Computed properties of LiNi2Cu9 (P-3m1)

This crystal was modelled from PdCu3 (Pm-3m) by replacing Pd by Li, then replacing 66.7% of the Li by Ni in an ordered pattern.

r2SCAN: meta-GGA DFT, gave the structure
HSE06: hybrid DFT, relaxed for itself
SevenNet-l3i5: machine-learned potential, relaxed for itself

Computing times, on virtual CPUs of a shared AMD EPYC server
Method | k-points | One run
r2SCAN | 7×7×5 | 64 s on 1 CPU
r2SCAN+rVV10 | 7×7×5 | 38 s on 1 CPU
HSE06 | 7×7×5 | 69 s on 8 CPUs
SevenNet-l3i5 | n/a | under 1 s on 1 CPU
One run is the wall time to compute the 12-atom cell from scratch, at fixed geometry with those k-points, plus any analysis of its bands, orbitals and charges, which differs between methods.

The properties listed below are for a state with no moment on Ni. HSE06 tends to make a metal's bands too wide and its moments too large, so a GGA is often nearer to measurement. The density of states is a broadened average over interpolated bands, and can be 20% or more from the value at the Fermi level itself.

The crystal is trigonal (P-3m1). Its primitive cell in POSCAR format:
LiNi2Cu9
1.0
3.5479 0 3.5479
0 3.5479 3.5479
-3.5724 -3.5724 3.5724
Cu Ni Li
9 2 1
Direct
0.9973 0.5013 0.9969
0.3333 0.8333 0.3333
0.6693 0.1653 0.6698
0.5013 0.9973 0.9969
0.8333 0.3333 0.3333
0.1653 0.6693 0.6698
0.1653 0.1653 0.6698
0.5013 0.5013 0.9969
0.8333 0.8333 0.3333
0 0 0.0079
0.6667 0.6667 0.6588
0.3333 0.3333 0.3333

Property | Method and value
Formation energy (eV/atom) | r2SCAN gives 0.002, HSE06 gives 0.018, SevenNet-l3i5 gives −0.027
Volume per atom (Å³) | r2SCAN gives 11.24, HSE06 gives 11.70, SevenNet-l3i5 gives 11.59
Bulk modulus (GPa) | r2SCAN gives 153, HSE06 gives 123, SevenNet-l3i5 gives 134
Density of states within 0.4 eV of E_F (states/eV per atom) | r2SCAN gives 0.41, HSE06 gives 0.26

It has no band gap in r2SCAN. It has none in HSE06 either.

At 0 K, PBEsol in a DFT program finds no imaginary vibration at the zone centre. Its r2SCAN energy of mixing from LiCu3 and NiCu3 in the Pm-3m structure is −19 meV/atom.